Monoclinic Li3Ni4NbO8 from first principles

The starting structure is Materials Project mp-754319.

Method
VASP relaxed the atoms and the lattice in PBE+U, with PBE PAW potentials (Li_sv, O, Ni_pv, Nb_pv), a 520 eV cutoff, Gaussian smearing of 0.05 eV, U = 6.2 eV on Ni d and 5×5×5 k-points along the computed cell's own vectors. r2SCAN was run once at that geometry, with no U, from the same starting spins. The spins are collinear and spin–orbit coupling is left out, so no moment has an orbital part. An atom's moment is the part within a sphere round it, so the atoms' moments needn't add up to the cell's. In a test, such moments on V to Ni lay typically 0.2 to 0.4 μB from measured ordered moments. In a test, a search of spin orders like the one below ended with antiparallel spins for three in four known antiferromagnets, and with parallel ones for seven in eight ferromagnets.

Computing times, on virtual CPUs of a shared Intel Xeon server
Method | k-points | Work | Runs | Total CPU time
PBE+U (VASP) | 5×5×5 | 1 cell of 16 atoms, relaxed | 6 | 2.9 h
r2SCAN (VASP) | 5×5×5 | 1 cell of 16 atoms, fixed geometry | 1 | 60 min
A total includes any relaxation, mostly from another method's geometry, and further runs for band edges, spin states, other properties or references, whose cells and meshes can differ.

The PBE+U formation energy is against the pure elements, each relaxed by the same method but with no U on Ni. It includes the fitted corrections of Wang et al. (2021) that the Materials Project uses: −0.687 eV for each O and −2.541 eV for each Ni. In a test on known compounds, such values lay typically 0.05 eV per atom from measured enthalpies, and over 0.18 in one case of ten. It doesn't show whether the crystal is stable against other compounds.

Results
Property | Method and value
Net spin moment of the 16-atom cell | PBE+U gives 0.00 μB, r2SCAN gives 0.00 μB
Formation energy | PBE+U gives −1.931 eV/atom
Volume | PBE+U gives 9.49 Å³ per atom

In PBE+U the state given has antiparallel spins that cancel, and a gap at the computed k-points. Its spins started with sizes of 3 μB on Ni. The crystal was first relaxed from a start with parallel spins, and two other patterns of signs were then tried at that geometry. The lower lay 31 meV per atom of Ni below the first state, so it was relaxed in its turn and is the one given. The first had parallel spins, with a net moment of 8.00 μB for this cell. An order that wasn't tried may lie lower. The relaxation kept the symmetry of the atoms and their starting spins. Any distortions of under 0.02 Å were then averaged out.

Structure
The crystal is monoclinic (C2/m). Its 16-atom cell in POSCAR format:
Li3Ni4NbO8
1.0
5.1342 -3.0198 -0.0125
5.1342 3.0198 -0.0125
-3.5179 0 4.9041
Li O Ni Nb
3 8 4 1
Direct
0 0 0.5
0.5 0 0
0 0.5 0
0.2594 0.2594 0.7579
0.7406 0.7406 0.2421
0.7501 0.7501 0.7321
0.2499 0.2499 0.2679
0.2582 0.7371 0.2372
0.7371 0.2582 0.2372
0.7418 0.2629 0.7628
0.2629 0.7418 0.7628
0.5 0.5 0.5
0.5 0 0.5
0 0 0
0 0.5 0.5
0.5 0.5 0

Spin moments in μB, in the same order of atoms:
PBE+U: 0.00 0.00 0.00 0.00 0.00 0.00 0.00 0.03 −0.03 0.03 −0.03 1.75 1.76 −1.75 −1.76 0.00
r2SCAN: 0.00 0.00 0.00 0.00 0.00 0.00 0.00 0.05 −0.05 0.05 −0.05 1.59 1.65 −1.59 −1.64 0.00